Relaxed structures: RbCO2

In RbCO2, one O atom in 16 (site 1 of 2) was replaced by F or S. All runs used one cell of 32 atoms, in which the atoms and the lattice relaxed.

RbCO2 (Pbam), relaxed in HSE06:
{"group": "Pbam", "cell": {"a": 6.338, "b": 11.375, "c": 3.67}, "sites": [["C", "4h", 0.0683, 0.4418, 0.5], ["O", "4h", 0.0308, 0.6534, 0.5], ["O", "4h", 0.2359, 0.9536, 0.5], ["Rb", "4g", 0.0963, 0.1514, 0]]}

F substituting for O (site 1 of 2) in RbCO2 (Pbam), 1 in 16, spin-polarized, relaxed in HSE06:
32
Lattice="0 0 7.348 6.3367 -0.0175 3.674 -0.0314 11.3523 0" pbc="T T T"
O 2.961 1.713 1.837
C 0.406 5.033 1.837
O 1.669 5.203 1.837
F 0.216 7.437 1.837
C 2.68 10.657 1.837
O 1.439 10.791 1.837
Rb 5.68 9.667 3.642
Rb 0.612 1.771 3.665
Rb 3.787 3.953 3.666
Rb 2.556 7.346 3.69
O 4.842 0.508 5.511
C 3.6 0.647 5.511
O 2.974 1.729 5.511
O 6.16 3.876 5.511
C 0.423 5.029 5.511
O 1.666 5.156 5.511
C 5.86 6.162 5.511
O 4.62 6.26 5.511
O 0.197 7.442 5.511
O 3.336 9.59 5.511
C 2.705 10.673 5.511
O 1.464 10.806 5.511
Rb 2.556 7.346 7.332
Rb 0.612 1.771 7.357
Rb 3.787 3.953 7.356
Rb 5.68 9.667 7.38
O 4.823 0.485 9.185
C 3.581 0.628 9.185
O 6.127 3.932 9.185
O 4.661 6.213 9.185
C 5.903 6.34 9.185
O 3.306 9.572 9.185

F substituting for O (site 1 of 2) in RbCO2 (Pbam), 1 in 16, spin-polarized, relaxed in PBEsol:
32
Lattice="0 0 7.1843 6.2804 -0.0188 3.5922 -0.0338 11.2547 0" pbc="T T T"
O 2.928 1.726 1.796
C 0.407 4.98 1.796
O 1.68 5.149 1.796
F 0.227 7.405 1.796
C 2.65 10.561 1.796
O 1.398 10.695 1.796
Rb 0.609 1.744 3.587
Rb 3.756 3.923 3.581
Rb 2.517 7.28 3.605
Rb 5.621 9.583 3.561
O 4.826 0.505 5.388
C 3.574 0.645 5.388
O 2.943 1.737 5.388
O 6.092 3.817 5.388
C 0.424 4.982 5.388
O 1.679 5.109 5.388
C 5.8 6.113 5.388
O 4.558 6.217 5.388
O 0.199 7.405 5.388
O 3.312 9.48 5.388
C 2.676 10.573 5.388
O 1.424 10.706 5.388
Rb 0.609 1.744 7.19
Rb 3.756 3.923 7.195
Rb 2.517 7.28 7.171
Rb 5.621 9.583 7.215
O 4.807 0.489 8.98
C 3.554 0.631 8.98
O 6.068 3.872 8.98
O 4.592 6.162 8.98
C 5.846 6.289 8.98
O 3.281 9.467 8.98

F substituting for O (site 1 of 2) in RbCO2 (Pbam), 1 in 16, spin-polarized, relaxed in r2SCAN:
32
Lattice="0 0 7.2074 6.3071 -0.0199 3.6037 -0.0358 11.2674 0" pbc="T T T"
O 2.939 1.72 1.802
C 0.401 4.99 1.802
O 1.671 5.143 1.802
F 0.258 7.42 1.802
C 2.667 10.571 1.802
O 1.418 10.698 1.802
Rb 0.6 1.741 3.599
Rb 3.757 3.925 3.595
Rb 2.535 7.296 3.615
Rb 5.651 9.571 3.581
O 4.832 0.512 5.406
C 3.583 0.646 5.406
O 2.95 1.732 5.406
O 6.104 3.837 5.406
C 0.417 4.981 5.406
O 1.668 5.098 5.406
C 5.834 6.129 5.406
O 4.596 6.258 5.406
O 0.206 7.402 5.406
O 3.324 9.497 5.406
C 2.686 10.583 5.406
O 1.438 10.71 5.406
Rb 0.6 1.741 7.212
Rb 3.757 3.925 7.216
Rb 2.535 7.296 7.196
Rb 5.651 9.571 7.23
O 4.817 0.497 9.009
C 3.568 0.633 9.009
O 6.083 3.879 9.009
O 4.624 6.178 9.009
C 5.873 6.295 9.009
O 3.301 9.484 9.009

S substituting for O (site 1 of 2) in RbCO2 (Pbam), 1 in 16, relaxed in HSE06:
32
Lattice="0 0 7.4666 6.3256 0.0005 3.7333 0.001 11.7632 0" pbc="T T T"
O 2.908 1.807 1.867
C 0.445 4.988 1.867
O 1.672 5.189 1.867
S 0.159 7.784 1.867
C 2.703 11.154 1.867
O 1.461 11.282 1.867
Rb 0.605 1.807 3.748
Rb 3.743 4.025 3.693
Rb 5.695 10.21 3.651
Rb 2.758 7.645 3.814
O 4.818 0.584 5.6
C 3.577 0.72 5.6
O 2.952 1.806 5.6
O 6.186 3.881 5.6
C 0.454 5.24 5.6
O 1.697 5.357 5.6
O 4.595 6.005 5.6
C 5.808 6.229 5.6
O 0.237 7.657 5.6
O 3.329 10.072 5.6
C 2.709 11.157 5.6
O 1.467 11.307 5.6
Rb 2.758 7.645 7.385
Rb 0.605 1.807 7.452
Rb 3.743 4.025 7.507
Rb 5.695 10.21 7.548
O 4.795 0.624 9.333
C 3.549 0.733 9.333
O 6.142 4.158 9.333
O 4.683 6.448 9.333
C 5.93 6.581 9.333
O 3.346 10.08 9.333

S substituting for O (site 1 of 2) in RbCO2 (Pbam), 1 in 16, relaxed in PBEsol:
32
Lattice="0 0 7.3016 6.2692 -0.0062 3.6508 -0.0114 11.6447 0" pbc="T T T"
O 2.862 1.806 1.825
C 0.443 4.947 1.825
O 1.682 5.154 1.825
S 0.157 7.737 1.825
C 2.652 11.023 1.825
O 1.399 11.151 1.825
Rb 3.716 3.983 3.61
Rb 5.622 10.108 3.57
Rb 0.6 1.784 3.668
Rb 2.728 7.555 3.73
O 4.803 0.583 5.476
C 3.551 0.719 5.476
O 2.919 1.813 5.476
O 6.128 3.82 5.476
C 0.455 5.177 5.476
O 1.708 5.297 5.476
O 4.52 5.948 5.476
C 5.746 6.175 5.476
O 0.236 7.606 5.476
O 3.297 9.94 5.476
C 2.671 11.035 5.476
O 1.419 11.185 5.476
Rb 2.728 7.555 7.223
Rb 0.6 1.784 7.284
Rb 3.716 3.983 7.342
Rb 5.622 10.108 7.382
O 4.767 0.618 9.127
C 3.51 0.723 9.127
O 6.084 4.078 9.127
O 4.614 6.373 9.127
C 5.871 6.512 9.127
O 3.3 9.94 9.127

S substituting for O (site 1 of 2) in RbCO2 (Pbam), 1 in 16, relaxed in r2SCAN:
32
Lattice="0 0 7.3251 6.2883 -0.0082 3.6626 -0.015 11.7 0" pbc="T T T"
O 2.858 1.8 1.831
C 0.44 4.961 1.831
O 1.673 5.171 1.831
S 0.128 7.755 1.831
C 2.652 11.074 1.831
O 1.404 11.198 1.831
Rb 3.716 3.99 3.618
Rb 5.648 10.159 3.577
Rb 0.587 1.796 3.685
Rb 2.756 7.596 3.743
O 4.812 0.598 5.494
C 3.564 0.728 5.494
O 2.931 1.816 5.494
O 6.149 3.835 5.494
C 0.46 5.207 5.494
O 1.709 5.322 5.494
O 4.535 5.95 5.494
C 5.754 6.185 5.494
O 0.241 7.635 5.494
O 3.309 10.006 5.494
C 2.683 11.095 5.494
O 1.435 11.241 5.494
Rb 2.756 7.596 7.245
Rb 0.587 1.796 7.302
Rb 3.716 3.99 7.369
Rb 5.648 10.159 7.41
O 4.762 0.628 9.156
C 3.509 0.725 9.156
O 6.107 4.111 9.156
O 4.644 6.407 9.156
C 5.897 6.543 9.156
O 3.302 9.997 9.156
